Cubic Ti2NbIn from first principles

The starting structure is a calculated one from the Alexandria database (agm002744555).

How was it computed?
We optimised the atoms and lattice with plane-wave r2SCAN in our DFT code, keeping the symmetry. For comparison we relaxed it with PBEsol (our DFT code).

Computing times, on virtual CPUs of a shared AMD EPYC server
Method | k-points | One run
r2SCAN (our DFT code) | 11×11×11 | 25 s on 1 CPU
PBEsol (our DFT code) | 11×11×11 | 15 s on 1 CPU
rMS-RPBEl (VASP) | 11×11×11 | not given
r2SCAN+D3(BJ) (our DFT code) | 11×11×11 | 30 s on 1 CPU
HSE06 (our DFT code) | 9×9×9 | 53 s on 4 CPUs
PBEsol+DMFT (w2dynamics) | 16×16×16 | not given
One run is the wall time to compute the 4-atom cell from scratch, at fixed geometry with those k-points, plus any analysis of its bands, orbitals and charges, which differs between methods. DMFT's k-points and times are for primitive cells, which can have fewer atoms, and one run covers its bands and all the iterations of its loop.

The plasma energy is the unscreened one, from the bands' slopes on the Fermi surface, which was sampled on a fine grid of its own, and not on the k-mesh. It is not the plasmon's energy, which is shifted by transitions between bands. Among metals that have been measured, Drude fits to optical data mostly come within 10% of such values for simple and noble metals. They are up to about 40% lower for transition metals and their compounds, and lower still for strongly correlated ones. The resistivity is only the part that phonons cause in a perfect, ordered crystal, by the Boltzmann equation with harmonic phonons and no thermal expansion. ABINIT's is scaled to our DFT code's PBEsol plasma energy. In tests, half of 74 compounds measured 1.1 to 2 times r2SCAN's value, or 1.2 to 2.1 times PBEsol's, in part from their defects. A quarter measured more, carbides often several times as much, and a few about a third less than was computed.

Where are the atoms?
{"space_group": "Fm-3m (No. 225)", "abc_angstrom": [6.594, 6.594, 6.594], "angles": [90, 90, 90], "sites": [["Ti", "8c", 0.25, 0.25, 0.25], ["Nb", "4a", 0, 0, 0], ["In", "4b", 0, 0, 0.5]]}

What is known of its stability?
At 0 K, r2SCAN finds no imaginary vibration in a supercell of 256 atoms.

What does the calculation predict?
Property | Method and value
Formation energy (eV/atom) | r2SCAN gives −0.161, PBEsol gives −0.138
Volume per atom (Å³) | r2SCAN gives 17.92, PBEsol gives 17.43
Resistivity from phonons at 300 K (mean over directions), in μΩ cm | r2SCAN gives 25.9, PBEsol gives 26.0
Drude plasma energy (mean over directions), in eV | r2SCAN gives 4.31, PBEsol gives 4.26

It has no band gap in r2SCAN, and the states at the Fermi level are mainly Ti d and Nb d. It has none in HSE06 either. Dynamical mean-field theory (PBEsol+DMFT in w2dynamics; U = 3 eV and J = 0.48 eV on Nb d; U = 3.7 eV and J = 0.57 eV on Ti d) describes the paramagnet at 600 K. Such results depend on U and J. The paramagnet is a Fermi liquid. It has a mass enhancement of 1.2 and no large unscreened d moment.